Relaxed structures: Ba2SiO4

In Ba2SiO4, a fraction x of the Ba atoms was replaced by Pb. Every composition used one cell of 28 atoms with 8 of these sites, and the atoms and the lattice relaxed.

Ba2SiO4 (Pnma), relaxed in r2SCAN (VASP):
{"group": "Pnma", "cell": {"a": 7.519, "b": 5.804, "c": 10.254}, "sites": [["Ba", "4c", 0.0086, 0.25, 0.8055], ["Ba", "4c", 0.1611, 0.75, 0.5844], ["O", "4c", 0.0111, 0.75, 0.916], ["O", "4c", 0.194, 0.25, 0.5711], ["O", "8d", 0.1928, 0.0187, 0.3501], ["Si", "4c", 0.228, 0.75, 0.9206]]}

Ba7PbSi4O16 (Pm), relaxed in PBEsol (Quantum ESPRESSO):
{"group": "Pm", "cell": {"a": 7.464, "b": 5.748, "c": 10.153, "beta": 90.23}, "sites": [["Ba", "1a", 0.1571, 0, 0.4141], ["Ba", "1a", 0.4901, 0, 0.6936], ["Ba", "1a", 0.6642, 0, 0.0919], ["Ba", "1a", 0.9917, 0, 0.8065], ["Ba", "1b", 0.0057, 0.5, 0.1941], ["Ba", "1b", 0.3472, 0.5, 0.9188], ["Ba", "1b", 0.834, 0.5, 0.5797], ["O", "1a", 0.0166, 0, 0.093], ["O", "1a", 0.3094, 0, 0.9305], ["O", "1a", 0.502, 0, 0.4195], ["O", "1a", 0.8054, 0, 0.5706], ["O", "1b", 0.205, 0.5, 0.42], ["O", "1b", 0.4905, 0.5, 0.5895], ["O", "1b", 0.691, 0.5, 0.0715], ["O", "1b", 0.994, 0.5, 0.9196], ["O", "2c", 0.1867, 0.266, 0.644], ["O", "2c", 0.3171, 0.2364, 0.1534], ["O", "2c", 0.6954, 0.2658, 0.8484], ["O", "2c", 0.7991, 0.2337, 0.3461], ["Pb", "1b", 0.4968, 0.5, 0.3031], ["Si", "1a", 0.2351, 0, 0.0836], ["Si", "1a", 0.7208, 0, 0.4196], ["Si", "1b", 0.2724, 0.5, 0.5765], ["Si", "1b", 0.7744, 0.5, 0.9203]]}

Ba3Pb5Si4O16 (Pm), relaxed in PBEsol (Quantum ESPRESSO):
{"group": "Pm", "cell": {"a": 7.445, "b": 5.571, "c": 10.663, "beta": 90.3}, "sites": [["Ba", "1a", 0.9952, 0, 0.7846], ["Ba", "1b", 0.0036, 0.5, 0.2161], ["Ba", "1b", 0.5057, 0.5, 0.288], ["O", "1a", 0.2838, 0, 0.9208], ["O", "1a", 0.4905, 0, 0.4033], ["O", "1a", 0.7574, 0, 0.5873], ["O", "1a", 0.9876, 0, 0.0732], ["O", "1b", 0.0033, 0.5, 0.9148], ["O", "1b", 0.213, 0.5, 0.4246], ["O", "1b", 0.5187, 0.5, 0.5625], ["O", "1b", 0.715, 0.5, 0.077], ["O", "2c", 0.2282, 0.2513, 0.6349], ["O", "2c", 0.2862, 0.248, 0.1301], ["O", "2c", 0.7024, 0.251, 0.8679], ["O", "2c", 0.7959, 0.2461, 0.3779], ["Pb", "1a", 0.1954, 0, 0.4527], ["Pb", "1a", 0.4973, 0, 0.7232], ["Pb", "1a", 0.6797, 0, 0.0483], ["Pb", "1b", 0.3114, 0.5, 0.9482], ["Pb", "1b", 0.8189, 0.5, 0.5535], ["Si", "1a", 0.2086, 0, 0.0664], ["Si", "1a", 0.7065, 0, 0.4361], ["Si", "1b", 0.2994, 0.5, 0.5678], ["Si", "1b", 0.7836, 0.5, 0.9301]]}

BaPb7Si4O16 (Pm), unstable to distortion according to a learned potential, relaxed in PBEsol (Quantum ESPRESSO):
{"group": "Pm", "cell": {"a": 7.356, "b": 5.544, "c": 10.468, "beta": 90.59}, "sites": [["Ba", "1a", 0.5007, 0, 0.7123], ["O", "1a", 0.0075, 0, 0.1014], ["O", "1a", 0.2057, 0, 0.5693], ["O", "1a", 0.514, 0, 0.4299], ["O", "1a", 0.7356, 0, 0.9175], ["O", "1b", 0.269, 0.5, 0.0838], ["O", "1b", 0.4943, 0.5, 0.5991], ["O", "1b", 0.7703, 0.5, 0.4195], ["O", "1b", 0.9779, 0.5, 0.9214], ["O", "2c", 0.2185, 0.2512, 0.3567], ["O", "2c", 0.2805, 0.251, 0.8705], ["O", "2c", 0.6974, 0.2484, 0.1294], ["O", "2c", 0.8021, 0.2502, 0.6312], ["Pb", "1a", 0.3092, 0, 0.058], ["Pb", "1a", 0.8244, 0, 0.4446], ["Pb", "1a", 0.9979, 0, 0.7807], ["Pb", "1b", 0.017, 0.5, 0.2166], ["Pb", "1b", 0.1907, 0.5, 0.5475], ["Pb", "1b", 0.517, 0.5, 0.277], ["Pb", "1b", 0.678, 0.5, 0.9459], ["Si", "1a", 0.2918, 0, 0.4238], ["Si", "1a", 0.789, 0, 0.0717], ["Si", "1b", 0.199, 0.5, 0.9322], ["Si", "1b", 0.7138, 0.5, 0.5722]]}

Pb2SiO4 (Pnma), relaxed in PBEsol (Quantum ESPRESSO):
{"group": "Pnma", "cell": {"a": 7.353, "b": 5.508, "c": 10.383}, "sites": [["O", "4c", 0.0105, 0.25, 0.0992], ["O", "4c", 0.2352, 0.25, 0.5805], ["O", "8d", 0.2014, 0.5011, 0.3679], ["Pb", "4c", 0.0168, 0.75, 0.2217], ["Pb", "4c", 0.1859, 0.75, 0.559], ["Si", "4c", 0.2088, 0.75, 0.9255]]}
